Relaxed structures: InGaAl2Se6

One point defect at a time was put into InGaAl2Se6: Se vacancy (site 1 of 2); Li interstitial; H interstitial. The perfect cell has 30 atoms. Its lattice was held, and the atoms relaxed.

A neutral Se vacancy (site 1 of 2) in InGaAl2Se6 (R3), 30-atom cell, relaxed in PBEsol (GPAW):
29
Lattice="-3.2705 5.6647 0 3.2705 5.6647 0 0 0 -17.6088" pbc="T T T"
Al 0.007 3.653 -17.372
Se -0.812 5.709 -16.089
Se 1.902 7.629 -16.098
Se -1.077 9.069 -16.129
In -0.002 11.264 -15.133
Al -0.043 7.548 -14.344
Se 0.982 1.754 -13.162
Se 1.219 5.718 -13.133
Se 0.892 9.574 -13.075
Ga -0.045 3.803 -12.078
Al 3.182 5.762 -11.5
Se -1.155 5.716 -10.35
Se -0.863 2.17 -10.214
Se 1.813 4.066 -10.144
In 0.044 7.817 -9.081
Al -0.329 4.208 -8.635
Se 0.792 5.969 -7.251
Se 1.066 9.41 -7.187
Ga 0.413 0.791 -6.917
Al 0.114 7.266 -5.134
Se -0.89 9.398 -4.575
Se -1.312 5.496 -4.394
Se 2.392 7.064 -4.435
In 0.122 3.554 -3.279
Al 0.057 11.097 -2.709
Se -2.004 3.645 -1.412
Se 1.123 5.337 -1.373
Se 0.959 1.781 -1.325
Ga 0.011 7.394 -0.333

A neutral Li interstitial in InGaAl2Se6 (R3), 30-atom cell, relaxed in PBEsol (GPAW):
31
Lattice="-3.2705 5.6647 0 3.2705 5.6647 0 0 0 -17.6088" pbc="T T T"
Al 0 3.776 -17.447
Se -0.812 5.728 -16.053
Se 1.987 7.762 -16.053
Se -1.174 9.169 -16.053
In 0 0 -15.093
Al 0 7.553 -14.299
Se 1.26 5.721 -13.131
Se -2.216 7.377 -13.131
Se 0.956 9.56 -13.131
Ga 0 3.776 -12.076
Al 0 0 -11.506
Se -0.83 2.033 -10.278
Se 1.925 3.93 -10.278
Se -1.095 5.367 -10.278
In 0 7.553 -9.303
Al 0 3.776 -8.533
Se 0.98 5.768 -7.333
Se -2.036 7.597 -7.333
Se 1.056 9.294 -7.333
Ga 0 0 -6.247
Al 0 7.553 -5.807
Se -1.311 5.826 -4.41
Se 2.151 7.281 -4.41
Se -0.84 9.551 -4.41
In 0 3.776 -3.358
Li 0 7.553 -2.848
Al 0 0 -2.652
Se 0.988 1.975 -1.421
Se -2.054 3.821 -1.421
Se 1.066 5.533 -1.421
Ga 0 7.553 -0.039

A neutral H interstitial in InGaAl2Se6 (R3), 30-atom cell, relaxed in PBEsol (GPAW):
31
Lattice="-3.2705 5.6647 0 3.2705 5.6647 0 0 0 -17.6088" pbc="T T T"
Al -0.008 3.77 -17.32
Se -0.831 5.804 -16.083
Se 1.919 7.714 -16.089
Se -1.12 9.145 -16.064
In 3.264 5.671 -15.086
Al -0.002 7.547 -14.31
Se 1.246 5.712 -13.119
Se -2.217 7.382 -13.124
Se 0.97 9.553 -13.139
Ga -0.001 3.767 -12.046
Al 0.003 11.317 -11.518
Se 1.958 3.914 -10.252
Se -0.819 2.004 -10.249
Se -1.104 5.347 -10.248
In 0.013 7.516 -9.259
Al 0.041 3.77 -8.534
Se -2.056 7.575 -7.296
Se 1.118 9.135 -7.267
Se 0.898 5.75 -7.247
Ga 0.009 11.125 -6.39
Al -0.149 7.566 -5.649
H -0.445 1.564 -5.293
Se -1.442 5.834 -4.398
Se -0.928 9.651 -4.406
Se 1.895 7.437 -4.093
In -0.009 3.948 -3.223
Al -3.265 5.665 -2.576
Se 0.96 2.029 -1.392
Se -2.053 3.864 -1.324
Se 1.1 5.538 -1.294
Ga -0.041 7.575 -0.237
